Relaxed structures: YSc2In3N6

Films of YSc2In3N6 with (100) faces were cut to different thicknesses. Each has the bulk's composition, and bare surfaces. Indices refer to the conventional cell of the ordered crystal (C2/m). The in-plane lattice was held at the bulk's, and all atoms relaxed.

YSc2In3N6 (C2/m), relaxed in r2SCAN (VASP):
{"group": "C2/m", "cell": {"a": 14.421, "b": 3.314, "c": 6.519, "beta": 103.69}, "sites": [["In", "2b", 0, 0.5, 0], ["In", "4i", 0.1675, 0, 0.8316], ["N", "4i", 0.0029, 0, 0.247], ["N", "4i", 0.1681, 0.5, 0.0847], ["N", "4i", 0.1712, 0.5, 0.5704], ["Sc", "4i", 0.1703, 0, 0.3294], ["Y", "2d", 0, 0.5, 0.5]]}

The (100) surface of YSc2In3N6 (C2/m), 7.0 Å film, relaxed in r2SCAN (VASP):
12
Lattice="3.3143 0 0 0 6.5196 0 0 0 17.773" pbc="T T F"
In 1.657 0.042 6.514
N 0 1.665 6.528
N 0 4.869 6.512
Sc 1.657 3.283 6.59
N 1.657 3.329 8.76
In 0 1.722 8.886
Y 0 4.981 8.886
N 1.657 0.114 9.013
Sc 1.657 0.16 11.183
N 0 1.778 11.245
In 1.657 3.401 11.259
N 0 5.094 11.261

The (100) surface of YSc2In3N6 (C2/m), 7.0 Å film, relaxed in PBEsol (VASP):
12
Lattice="3.3006 0 0 0 6.473 0 0 0 17.773" pbc="T T F"
In 1.65 0.032 6.535
N 0 1.648 6.538
N 0 4.81 6.527
Sc 1.65 3.257 6.608
N 1.65 3.314 8.758
In 0 1.709 8.886
Y 0 4.946 8.886
N 1.65 0.104 9.015
Sc 1.65 0.162 11.165
N 0 1.771 11.235
In 1.65 3.387 11.238
N 0 5.082 11.246

The (100) surface of YSc2In3N6 (C2/m), 13.9 Å film, relaxed in r2SCAN (VASP):
24
Lattice="3.3143 0 0 0 6.5196 0 0 0 24.7421" pbc="T T F"
In 1.657 0.051 6.496
N 0 1.683 6.485
N 0 4.864 6.493
Sc 1.657 3.302 6.56
In 0 1.718 8.822
N 1.657 3.332 8.764
N 1.657 0.127 8.936
Y 0 5.015 8.866
Sc 1.657 0.17 11.24
N 0 1.762 11.209
In 1.657 3.396 11.217
N 0 5.097 11.269
N 1.657 0.068 13.473
In 0 1.769 13.525
N 1.657 3.403 13.533
Sc 0 4.995 13.502
N 0 5.038 15.806
Y 1.657 0.149 15.876
In 1.657 3.447 15.92
N 0 1.832 15.978
N 1.657 0.301 18.249
Sc 0 1.863 18.182
In 0 5.114 18.246
N 1.657 3.481 18.257

The (100) surface of YSc2In3N6 (C2/m), 13.9 Å film, relaxed in PBEsol (VASP):
24
Lattice="3.3006 0 0 0 6.473 0 0 0 24.7421" pbc="T T F"
In 1.65 0.028 6.536
N 0 1.652 6.516
N 0 4.793 6.532
Sc 1.65 3.265 6.607
In 0 1.696 8.841
N 1.65 3.308 8.784
Y 0 4.973 8.893
N 1.65 0.108 8.967
Sc 1.65 0.168 11.248
N 0 1.747 11.215
In 1.65 3.375 11.222
N 0 5.076 11.277
N 1.65 0.051 13.465
In 0 1.753 13.52
N 1.65 3.381 13.527
Sc 0 4.96 13.494
Y 1.65 0.155 15.849
N 0 5.019 15.775
In 1.65 3.432 15.901
N 0 1.82 15.958
Sc 0 1.862 18.136
N 1.65 0.335 18.21
N 1.65 3.476 18.227
In 0 5.1 18.206

The (100) surface of YSc2In3N6 (C2/m), 20.9 Å film, relaxed in r2SCAN (VASP):
36
Lattice="3.3143 0 0 0 6.5196 0 0 0 31.7111" pbc="T T F"
In 1.657 0.05 6.478
N 0 1.682 6.468
Sc 1.657 3.301 6.543
N 0 4.862 6.474
N 1.657 3.334 8.745
In 0 1.719 8.804
Y 0 5.017 8.846
N 1.657 0.128 8.917
Sc 1.657 0.174 11.218
N 0 1.766 11.19
In 1.657 3.4 11.195
N 0 5.103 11.244
N 1.657 0.059 13.45
In 0 1.772 13.504
N 1.657 3.42 13.499
Sc 0 5.009 13.468
N 0 5.044 15.813
Y 1.657 0.183 15.856
N 0 1.842 15.898
In 1.657 3.443 15.856
Sc 0 1.878 18.243
N 1.657 3.466 18.212
In 0 5.114 18.207
N 1.657 0.307 18.261
Sc 1.657 0.193 20.493
N 0 1.783 20.467
In 1.657 3.486 20.516
N 0 5.12 20.521
N 1.657 0.239 22.794
Y 0 1.869 22.865
In 0 5.167 22.907
N 1.657 3.552 22.966
In 1.657 0.317 25.233
N 0 2.024 25.237
Sc 1.657 3.585 25.168
N 0 5.204 25.243

The (100) surface of YSc2In3N6 (C2/m), 20.9 Å film, relaxed in PBEsol (VASP):
36
Lattice="3.3006 0 0 0 6.473 0 0 0 31.7111" pbc="T T F"
In 1.65 0.028 6.534
N 0 1.652 6.515
N 0 4.793 6.532
Sc 1.65 3.266 6.606
In 0 1.696 8.84
N 1.65 3.308 8.783
Y 0 4.974 8.893
N 1.65 0.109 8.967
Sc 1.65 0.168 11.248
N 0 1.748 11.216
In 1.65 3.376 11.22
N 0 5.078 11.274
N 1.65 0.036 13.466
In 0 1.748 13.52
N 1.65 3.39 13.515
Sc 0 4.968 13.484
N 0 5.016 15.807
Y 1.65 0.182 15.856
N 0 1.821 15.904
In 1.65 3.419 15.856
N 1.65 0.328 18.246
Sc 0 1.869 18.227
N 1.65 3.447 18.196
In 0 5.089 18.191
N 0 1.759 20.437
Sc 1.65 0.196 20.463
In 1.65 3.461 20.491
N 0 5.089 20.496
N 1.65 0.255 22.744
Y 0 1.863 22.818
N 1.65 3.529 22.928
In 0 5.141 22.871
Sc 1.65 3.571 25.105
In 1.65 0.336 25.177
N 0 2.044 25.18
N 0 5.185 25.196
